Relaxed structures: BaTe

One point defect at a time was put into BaTe: Te vacancy; Te interstitial. The perfect cell has 32 atoms. Its lattice was held, and the atoms relaxed.

BaTe (Pm-3m), relaxed in optB88-vdW (CP2K):
{"group": "Pm-3m", "cell": {"a": 4.249}, "sites": [["Ba", "1a", 0, 0, 0], ["Te", "1b", 0.5, 0.5, 0.5]]}

A neutral Te vacancy in BaTe (Pm-3m), 32-atom cell, relaxed in r2SCAN (our DFT code):
{"group": "Fm-3m", "cell": {"a": 16.97}, "sites": [["Ba", "32f", 0.1247, 0.1247, 0.3753], ["Ba", "32f", 0.131, 0.131, 0.131], ["Te", "4b", 0, 0, 0.5], ["Te", "8c", 0.25, 0.25, 0.25], ["Te", "24d", 0, 0.25, 0.25], ["Te", "24e", 0, 0, 0.2347]]}

A neutral Te vacancy in BaTe (Pm-3m), 32-atom cell, relaxed in PBEsol (our DFT code):
{"group": "Fm-3m", "cell": {"a": 16.646}, "sites": [["Ba", "32f", 0.1244, 0.1244, 0.3756], ["Ba", "32f", 0.1311, 0.1311, 0.1311], ["Te", "4b", 0, 0, 0.5], ["Te", "8c", 0.25, 0.25, 0.25], ["Te", "24d", 0, 0.25, 0.25], ["Te", "24e", 0, 0, 0.237]]}

A neutral Te vacancy in BaTe (Pm-3m), 32-atom cell, relaxed in optB88-vdW (CP2K):
{"group": "Fm-3m", "cell": {"a": 16.996}, "sites": [["Ba", "32f", 0.1246, 0.1246, 0.3754], ["Ba", "32f", 0.1306, 0.1306, 0.1306], ["Te", "4b", 0, 0, 0.5], ["Te", "8c", 0.25, 0.25, 0.25], ["Te", "24d", 0, 0.25, 0.25], ["Te", "24e", 0, 0, 0.2345]]}

A neutral Te interstitial in BaTe (Pm-3m), 32-atom cell, relaxed in r2SCAN (our DFT code):
{"group": "I4/mmm", "cell": {"a": 12.0, "c": 16.97}, "sites": [["Ba", "8i", 0, 0.2742, 0], ["Ba", "8j", 0, 0.2435, 0.5], ["Ba", "16n", 0, 0.2556, 0.2555], ["Te", "2a", 0, 0, 0], ["Te", "4e", 0, 0, 0.1722], ["Te", "4e", 0, 0, 0.3828], ["Te", "8g", 0, 0.5, 0.1266], ["Te", "16m", 0.2483, 0.2483, 0.1241]]}

A neutral Te interstitial in BaTe (Pm-3m), 32-atom cell, relaxed in PBEsol (our DFT code):
{"group": "I4/mmm", "cell": {"a": 11.771, "c": 16.646}, "sites": [["Ba", "8i", 0, 0.2748, 0], ["Ba", "8j", 0, 0.2439, 0.5], ["Ba", "16n", 0, 0.2566, 0.2558], ["Te", "2a", 0, 0, 0], ["Te", "4e", 0, 0, 0.1738], ["Te", "4e", 0, 0, 0.3821], ["Te", "8g", 0, 0.5, 0.1266], ["Te", "16m", 0.2477, 0.2477, 0.124]]}

A neutral Te interstitial in BaTe (Pm-3m), 32-atom cell, relaxed in optB88-vdW (CP2K):
{"group": "I4/mmm", "cell": {"a": 12.018, "c": 16.996}, "sites": [["Ba", "8i", 0, 0.275, 0], ["Ba", "8j", 0, 0.2434, 0.5], ["Ba", "16n", 0, 0.2562, 0.2552], ["Te", "2a", 0, 0, 0], ["Te", "4e", 0, 0, 0.1746], ["Te", "4e", 0, 0, 0.3837], ["Te", "8g", 0, 0.5, 0.1267], ["Te", "16m", 0.2479, 0.2479, 0.1242]]}
